Relaxed structures: K4CdP2

In K4CdP2, every Cd atom was replaced by Zn or Pb. Each began in the structure of K4CdP2, and the atoms and the lattice relaxed within its symmetry.

K4ZnP2 (R-3m), held on the lattice of K4CdP2, relaxed in PBEsol:
{"group": "R-3m", "cell": {"a": 5.627, "c": 26.847}, "sites": [["K", "6c", 0, 0, 0.116], ["K", "6c", 0, 0, 0.2919], ["P", "6c", 0, 0, 0.4175], ["Zn", "3b", 0, 0, 0.5]]}
